Monoclinic K4Sn2Bi3Sb from first principles

This crystal was built from K2SnSb2 (Ibam) by replacing 75% of the Sb by Bi in an ordered pattern.

Method
We optimised the atoms and lattice with plane-wave HSE06 in VASP, keeping the symmetry. We then ran rSCAN (VASP) on the result. For comparison we relaxed it with r2SCAN (VASP) and the machine-learned potential PET-OMAD-S.

Computing times, on virtual CPUs of a shared Intel Xeon server
Method | k-points | One run
HSE06 (VASP) | 2×2×2 | 5.4 min on 16 CPUs
r2SCAN (VASP) | 5×5×5 | 4 min on 12 CPUs
rSCAN (VASP) | 5×5×5 | 12 min on 4 CPUs
PBE0 (VASP) | 2×2×2 | 5.2 min on 12 CPUs
PET-OMAD-S | n/a | under 1 s on 1 CPU
One run is the wall time to compute the 10-atom cell from scratch, at fixed geometry with those k-points, plus any analysis of its bands, orbitals and charges, which differs between methods. Semilocal runs correct the energies, forces and stresses of HSE06 (VASP) and PBE0 (VASP) for a coarse k-mesh, and a single run's time leaves them out.

Spin-orbit coupling is left out of the properties listed below, though the crystal holds Bi and Sb. The HSE06 k-mesh is coarse, which can put its gap about 0.05 eV off.

Properties
Property | HSE06 | r2SCAN | PET-OMAD-S | rSCAN
Band gap (eV) | 0.90 | 0.54 | n/a | 0.55
Formation energy (eV/atom) | −0.341 | −0.395 | −0.286 | n/a
Volume per atom (Å³) | 42.55 | 42.17 | 40.80 | n/a
Harmonic-mean electron mass (m_e) | 0.752 | 0.705 | n/a | n/a
Harmonic-mean hole mass (m_e) | 0.33 | n/a | n/a | n/a

In HSE06 the valence edge is mainly Bi p; the conduction edge is mainly Bi p and Sn s. PBE0 typically makes a semiconductor's gap 0.5 eV too wide. The hybrid PBE0 in the program VASP disagrees on the band gap, giving 1.50 eV. PBEsol in the program VASP disagrees on the band gap, giving 0.27 eV.

Stability
At 0 K, PET-OMAD-S finds almost no stiffness against one strain.

Structure
Monoclinic, Cm (No. 8), with a = 16.460 Å, b = 7.639 Å, c = 7.628 Å, β = 117.5°
K 2a (0.1316, 0, 0.801), 2a (0.8659, 0, 0.203), 2a (0.3657, 0, 0.535), 2a (0.6397, 0, 0.463)
Sn 4b (0.4988, 0.251, 0.999)
Bi 2a (0.3820, 0, 0.064), 2a (0.6140, 0, 0.926), 2a (0.1152, 0, 0.300)
Sb 2a (0.8883, 0, 0.709)